Relaxed structures: TiWN2

In TiWN2, every Ti atom was replaced by V, Zr or Hf. Each began in the structure of TiWN2, and the atoms and the lattice relaxed within its symmetry.

VWN2 (P-6m2), relaxed in PBEsol (GPAW):
{"group": "P-6m2", "cell": {"a": 2.806, "c": 5.46}, "sites": [["N", "2i", "2/3", "1/3", 0.2452], ["V", "1a", 0, 0, 0], ["W", "1b", 0, 0, 0.5]]}

HfWN2 (P-6m2), held on the lattice of TiWN2, relaxed in PBEsol (GPAW):
{"group": "P-6m2", "cell": {"a": 2.843, "c": 5.572}, "sites": [["Hf", "1a", 0, 0, 0], ["N", "2i", "2/3", "1/3", 0.2676], ["W", "1b", 0, 0, 0.5]]}
